ReNi2Si (Fm-3m)

This crystal was modelled from MnFe2Si (Fm-3m) by replacing Fe by Ni, then replacing Mn by Re.

Structure relaxed by PBEsol in the program GPAW. Also run on that structure: rSCAN (VASP). Relaxed separately: the machine-learned potential SevenNet-l3i5 and optB86b-vdW (VASP).

Computing times, on virtual CPUs of a shared server
Method | k-points | One run
PBEsol (GPAW) | 11×11×11 | 2.9 min on 2 CPUs
optB86b-vdW (VASP) | 11×11×11 | not given
rSCAN (VASP) | 11×11×11 | not given
SevenNet-l3i5 | n/a | 1.2 s on 1 CPU
One run is the wall time to compute the 4-atom cell from scratch, at fixed geometry with those k-points, plus any analysis of its bands, orbitals and charges, which differs between methods.

A machine-learned potential finds that this structure, once disturbed, distorts and gains at least 271 meV per atom. The density of states is a broadened average over interpolated bands, and can be 20% or more from the value at the Fermi level itself. The Fermi velocity is from interpolated bands, which at times puts it 10 to 20% too low. The spins were started parallel, and another order may lie lower.

data_ReNi2Si
_symmetry_space_group_name_H-M 'Fm-3m'
_symmetry_Int_Tables_number 225
_cell_length_a 5.741
_cell_length_b 5.741
_cell_length_c 5.741
_cell_angle_alpha 90
_cell_angle_beta 90
_cell_angle_gamma 90
loop_
_atom_site_label
_atom_site_fract_x
_atom_site_fract_y
_atom_site_fract_z
Si1 0 0 0.5
Re1 0 0 0
Ni1 0.25 0.25 0.25

At 0 K, PBEsol finds no imaginary vibration at the zone centre, though SevenNet-l3i5 finds it unstable against strain. In PBEsol it is unstable against its elements.

Property | PBEsol | SevenNet-l3i5 | rSCAN | optB86b-vdW
Formation energy (eV/atom) | 0.063 | 0.127 | n/a | 0.107
Spin moment per atom (μB) | 0.09 | n/a | 0.32 | 0.12
Volume per atom (Å³) | 11.83 | 12.27 | n/a | 12.05
Density of states at E_F (states/eV per atom) | 1.18 | n/a | 0.74 | 1.19
Highest phonon at Γ (cm⁻¹) | 244 | 175 | n/a | n/a
Mean Fermi velocity (10⁵ m/s) | 2.5 | n/a | 3.2 | 2.5

It has no band gap in PBEsol, and the states at the Fermi level are mainly Re d and Ni d. With 15×15×15 k-points in place of 11×11×11, PBEsol gives a spin moment per atom of 0.00 μB.